Relaxed structures: MgZn2O3

A uniaxial stress strained MgZn2O3 along [0001]. Positive strain is tensile. Indices refer to the conventional cell of the ordered crystal (P3m1). On the cubic axes of the simpler crystal in which Mg and Zn aren't told apart, [0001] is of the type <111>. The atoms and the rest of the lattice relaxed, so that the only stress is the imposed one.

MgZn2O3 (P3m1), relaxed in PBE+U (VASP):
{"group": "P3m1", "cell": {"a": 3.202, "c": 7.808}, "sites": [["Mg", "1a", 0, 0, 0.9975], ["O", "1a", 0, 0, 0.253], ["O", "1b", "1/3", "2/3", 0.5843], ["O", "1c", "2/3", "1/3", 0.9134], ["Zn", "1b", "1/3", "2/3", 0.3362], ["Zn", "1c", "2/3", "1/3", 0.6657]]}

MgZn2O3 (P3m1), relaxed in PBE+D3 (CP2K):
{"group": "P3m1", "cell": {"a": 3.275, "c": 7.961}, "sites": [["Mg", "1a", 0, 0, 0.9959], ["O", "1a", 0, 0, 0.2489], ["O", "1b", "1/3", "2/3", 0.5849], ["O", "1c", "2/3", "1/3", 0.9189], ["Zn", "1b", "1/3", "2/3", 0.3337], ["Zn", "1c", "2/3", "1/3", 0.6677]]}

MgZn2O3 (P3m1), +0.5% uniaxial strain along [0001], relaxed in PBEsol (Quantum ESPRESSO):
{"group": "P3m1", "cell": {"a": 3.222, "c": 7.897}, "sites": [["Mg", "1a", 0, 0, 0.9975], ["O", "1a", 0, 0, 0.2481], ["O", "1b", "1/3", "2/3", 0.5837], ["O", "1c", "2/3", "1/3", 0.9182], ["Zn", "1b", "1/3", "2/3", 0.3341], ["Zn", "1c", "2/3", "1/3", 0.6685]]}

MgZn2O3 (P3m1), +0.5% uniaxial strain along [0001], relaxed in PBE+U (VASP):
{"group": "P3m1", "cell": {"a": 3.198, "c": 7.844}, "sites": [["Mg", "1a", 0, 0, 0.9978], ["O", "1a", 0, 0, 0.2526], ["O", "1b", "1/3", "2/3", 0.5839], ["O", "1c", "2/3", "1/3", 0.913], ["Zn", "1b", "1/3", "2/3", 0.3366], ["Zn", "1c", "2/3", "1/3", 0.6661]]}

MgZn2O3 (P3m1), +1% uniaxial strain along [0001], relaxed in PBEsol (Quantum ESPRESSO):
{"group": "P3m1", "cell": {"a": 3.217, "c": 7.936}, "sites": [["Mg", "1a", 0, 0, 0.9978], ["O", "1a", 0, 0, 0.2477], ["O", "1b", "1/3", "2/3", 0.5833], ["O", "1c", "2/3", "1/3", 0.9177], ["Zn", "1b", "1/3", "2/3", 0.3346], ["Zn", "1c", "2/3", "1/3", 0.669]]}

MgZn2O3 (P3m1), +1% uniaxial strain along [0001], relaxed in PBE+U (VASP):
{"group": "P3m1", "cell": {"a": 3.195, "c": 7.883}, "sites": [["Mg", "1a", 0, 0, 0.9981], ["O", "1a", 0, 0, 0.2522], ["O", "1b", "1/3", "2/3", 0.5835], ["O", "1c", "2/3", "1/3", 0.9127], ["Zn", "1b", "1/3", "2/3", 0.337], ["Zn", "1c", "2/3", "1/3", 0.6665]]}

MgZn2O3 (P3m1), +1.5% uniaxial strain along [0001], relaxed in PBEsol (Quantum ESPRESSO):
{"group": "P3m1", "cell": {"a": 3.213, "c": 7.975}, "sites": [["Mg", "1a", 0, 0, 0.9982], ["O", "1a", 0, 0, 0.2472], ["O", "1b", "1/3", "2/3", 0.5828], ["O", "1c", "2/3", "1/3", 0.9172], ["Zn", "1b", "1/3", "2/3", 0.3351], ["Zn", "1c", "2/3", "1/3", 0.6694]]}

MgZn2O3 (P3m1), +1.5% uniaxial strain along [0001], relaxed in PBE+U (VASP):
{"group": "P3m1", "cell": {"a": 3.191, "c": 7.922}, "sites": [["Mg", "1a", 0, 0, 0.9984], ["O", "1a", 0, 0, 0.2519], ["O", "1b", "1/3", "2/3", 0.5832], ["O", "1c", "2/3", "1/3", 0.9123], ["Zn", "1b", "1/3", "2/3", 0.3374], ["Zn", "1c", "2/3", "1/3", 0.6669]]}

MgZn2O3 (P3m1), +1.5% uniaxial strain along [0001], other dimensions held, relaxed in PBEsol (Quantum ESPRESSO):
{"group": "P3m1", "cell": {"a": 3.226, "c": 7.975}, "sites": [["Mg", "1a", 0, 0, 0.9979], ["O", "1a", 0, 0, 0.2476], ["O", "1b", "1/3", "2/3", 0.5832], ["O", "1c", "2/3", "1/3", 0.9174], ["Zn", "1b", "1/3", "2/3", 0.3348], ["Zn", "1c", "2/3", "1/3", 0.669]]}

MgZn2O3 (P3m1), +1.5% uniaxial strain along [0001], other dimensions held, relaxed in PBE+U (VASP):
{"group": "P3m1", "cell": {"a": 3.202, "c": 7.922}, "sites": [["Mg", "1a", 0, 0, 0.9982], ["O", "1a", 0, 0, 0.2521], ["O", "1b", "1/3", "2/3", 0.5834], ["O", "1c", "2/3", "1/3", 0.9125], ["Zn", "1b", "1/3", "2/3", 0.3372], ["Zn", "1c", "2/3", "1/3", 0.6666]]}

MgZn2O3 (P3m1), +1.5% uniaxial strain along [0001], other dimensions held, relaxed in PBE+D3 (CP2K):
{"group": "P3m1", "cell": {"a": 3.275, "c": 8.08}, "sites": [["Mg", "1a", 0, 0, 0.9979], ["O", "1a", 0, 0, 0.2479], ["O", "1b", "1/3", "2/3", 0.5832], ["O", "1c", "2/3", "1/3", 0.9178], ["Zn", "1b", "1/3", "2/3", 0.3346], ["Zn", "1c", "2/3", "1/3", 0.6686]]}
